Relaxed structures: YPd2Sn

Films of YPd2Sn with (110) faces were cut to different thicknesses. Each has the bulk's composition, and bare surfaces. The in-plane lattice was held at the bulk's, and all atoms relaxed.

YPd2Sn (Fm-3m), relaxed in r2SCAN (our DFT code):
{"group": "Fm-3m", "cell": {"a": 6.752}, "sites": [["Pd", "8c", 0.25, 0.25, 0.25], ["Sn", "4b", 0, 0, 0.5], ["Y", "4a", 0, 0, 0]]}

YPd2Sn (Fm-3m), relaxed in r2SCAN+SOC (our DFT code):
{"group": "Fm-3m", "cell": {"a": 6.75}, "sites": [["Pd", "8c", 0.25, 0.25, 0.25], ["Sn", "4b", 0, 0, 0.5], ["Y", "4a", 0, 0, 0]]}

YPd2Sn (Fm-3m), relaxed in WC (SIESTA):
{"group": "Fm-3m", "cell": {"a": 6.717}, "sites": [["Pd", "8c", 0.25, 0.25, 0.25], ["Sn", "4b", 0, 0, 0.5], ["Y", "4a", 0, 0, 0]]}

The (110) surface of YPd2Sn (Fm-3m), 4.7 Å film, relaxed in r2SCAN (our DFT code):
8
Lattice="4.7742 0 0 0 6.7517 0 0 0 15.3667" pbc="T T F"
Y 2.387 3.376 6.359
Sn 2.387 0 6.639
Pd 0 1.502 6.697
Pd 0 5.25 6.697
Pd 2.387 1.874 8.669
Sn 0 3.376 8.728
Pd 2.387 4.878 8.669
Y 0 0 9.008

The (110) surface of YPd2Sn (Fm-3m), 4.7 Å film, relaxed in PBEsol (our DFT code):
8
Lattice="4.7331 0 0 0 6.6936 0 0 0 15.3667" pbc="T T F"
Y 2.367 3.347 6.348
Sn 2.367 0 6.639
Pd 0 1.484 6.709
Pd 0 5.209 6.709
Pd 2.367 1.862 8.658
Sn 0 3.347 8.728
Pd 2.367 4.831 8.658
Y 0 0 9.019

The (110) surface of YPd2Sn (Fm-3m), 4.7 Å film, relaxed in r2SCAN+SOC (our DFT code):
8
Lattice="4.7733 0 0 0 6.7504 0 0 0 15.3667" pbc="T T F"
Y 2.387 3.375 6.357
Sn 2.387 0 6.64
Pd 0 1.501 6.698
Pd 0 5.25 6.698
Pd 2.387 1.874 8.669
Sn 0 3.375 8.727
Pd 2.387 4.876 8.669
Y 0 0 9.01

The (110) surface of YPd2Sn (Fm-3m), 4.7 Å film, relaxed in WC (SIESTA):
8
Lattice="4.7495 0 0 0 6.7168 0 0 0 15.3667" pbc="T T F"
Y 2.375 3.358 6.405
Sn 2.375 0 6.594
Pd 0 1.526 6.677
Pd 0 5.191 6.677
Pd 2.375 1.833 8.69
Pd 2.375 4.884 8.69
Sn 0 3.358 8.773
Y 0 0 8.961

The (110) surface of YPd2Sn (Fm-3m), 7.1 Å film, relaxed in r2SCAN (our DFT code):
12
Lattice="4.7742 0 0 0 6.7517 0 0 0 17.7334" pbc="T T F"
Y 2.387 3.376 6.387
Sn 2.387 0 6.528
Pd 0 1.6 6.62
Pd 0 5.152 6.62
Y 0 0 8.867
Pd 2.387 1.857 8.867
Sn 0 3.376 8.867
Pd 2.387 4.895 8.867
Pd 0 1.6 11.113
Pd 0 5.152 11.113
Sn 2.387 0 11.205
Y 2.387 3.376 11.346

The (110) surface of YPd2Sn (Fm-3m), 7.1 Å film, relaxed in PBEsol (our DFT code):
12
Lattice="4.7331 0 0 0 6.6936 0 0 0 17.7334" pbc="T T F"
Y 2.367 3.347 6.393
Sn 2.367 0 6.564
Pd 0 1.589 6.637
Pd 0 5.104 6.637
Y 0 0 8.867
Pd 2.367 1.843 8.867
Sn 0 3.347 8.867
Pd 2.367 4.851 8.867
Pd 0 1.589 11.096
Pd 0 5.104 11.096
Sn 2.367 0 11.169
Y 2.367 3.347 11.341

The (110) surface of YPd2Sn (Fm-3m), 7.1 Å film, relaxed in r2SCAN+SOC (our DFT code):
12
Lattice="4.7733 0 0 0 6.7504 0 0 0 17.7334" pbc="T T F"
Y 2.387 3.375 6.386
Sn 2.387 0 6.529
Pd 0 1.599 6.62
Pd 0 5.151 6.62
Y 0 0 8.867
Pd 2.387 1.858 8.867
Sn 0 3.375 8.867
Pd 2.387 4.893 8.867
Pd 0 1.599 11.113
Pd 0 5.151 11.113
Sn 2.387 0 11.204
Y 2.387 3.375 11.347

The (110) surface of YPd2Sn (Fm-3m), 7.1 Å film, relaxed in WC (SIESTA):
12
Lattice="4.7495 0 0 0 6.7168 0 0 0 17.7334" pbc="T T F"
Y 2.375 3.358 6.406
Sn 2.375 0 6.531
Pd 0 1.613 6.623
Pd 0 5.104 6.623
Y 0 0 8.867
Pd 2.375 1.827 8.867
Sn 0 3.358 8.867
Pd 2.375 4.889 8.867
Pd 0 1.613 11.11
Pd 0 5.104 11.11
Sn 2.375 0 11.203
Y 2.375 3.358 11.327

The (110) surface of YPd2Sn (Fm-3m), 9.5 Å film, relaxed in r2SCAN (our DFT code):
16
Lattice="4.7742 0 0 0 6.7517 0 0 0 20.1" pbc="T T F"
Y 2.387 3.376 6.212
Sn 2.387 0 6.45
Pd 0 1.519 6.633
Pd 0 5.232 6.633
Pd 2.387 1.854 8.565
Pd 2.387 4.898 8.565
Sn 0 3.376 8.727
Y 0 0 9.006
Y 2.387 3.376 11.094
Sn 2.387 0 11.374
Pd 0 1.522 11.535
Pd 0 5.23 11.535
Pd 2.387 1.857 13.467
Pd 2.387 4.895 13.467
Sn 0 3.376 13.65
Y 0 0 13.888

The (110) surface of YPd2Sn (Fm-3m), 9.5 Å film, relaxed in PBEsol (our DFT code):
16
Lattice="4.7331 0 0 0 6.6936 0 0 0 20.1" pbc="T T F"
Y 2.367 3.347 6.248
Sn 2.367 0 6.5
Pd 0 1.521 6.665
Pd 0 5.172 6.665
Pd 2.367 1.833 8.604
Pd 2.367 4.861 8.604
Sn 0 3.347 8.782
Y 0 0 9
Y 2.367 3.347 11.1
Sn 2.367 0 11.318
Pd 0 1.514 11.496
Pd 0 5.179 11.496
Pd 2.367 1.825 13.435
Pd 2.367 4.868 13.435
Sn 0 3.347 13.6
Y 0 0 13.852

The (110) surface of YPd2Sn (Fm-3m), 9.5 Å film, relaxed in r2SCAN+SOC (our DFT code):
16
Lattice="4.7733 0 0 0 6.7504 0 0 0 20.1" pbc="T T F"
Y 2.387 3.375 6.21
Sn 2.387 0 6.45
Pd 0 1.518 6.633
Pd 0 5.233 6.633
Pd 2.387 1.854 8.563
Pd 2.387 4.896 8.563
Sn 0 3.375 8.726
Y 0 0 9.007
Y 2.387 3.375 11.093
Sn 2.387 0 11.374
Pd 0 1.521 11.537
Pd 0 5.23 11.537
Pd 2.387 1.857 13.467
Pd 2.387 4.893 13.467
Sn 0 3.375 13.65
Y 0 0 13.89

The (110) surface of YPd2Sn (Fm-3m), 9.5 Å film, relaxed in WC (SIESTA):
16
Lattice="4.7495 0 0 0 6.7168 0 0 0 20.1" pbc="T T F"
Y 2.375 3.358 6.334
Sn 2.375 0 6.474
Pd 0 1.577 6.653
Pd 0 5.14 6.653
Pd 2.375 1.788 8.69
Pd 2.375 4.929 8.69
Sn 0 3.358 8.837
Y 0 0 8.949
Y 2.375 3.358 11.151
Sn 2.375 0 11.264
Pd 0 1.57 11.41
Pd 0 5.146 11.41
Pd 2.375 1.782 13.447
Pd 2.375 4.935 13.447
Sn 0 3.358 13.626
Y 0 0 13.766
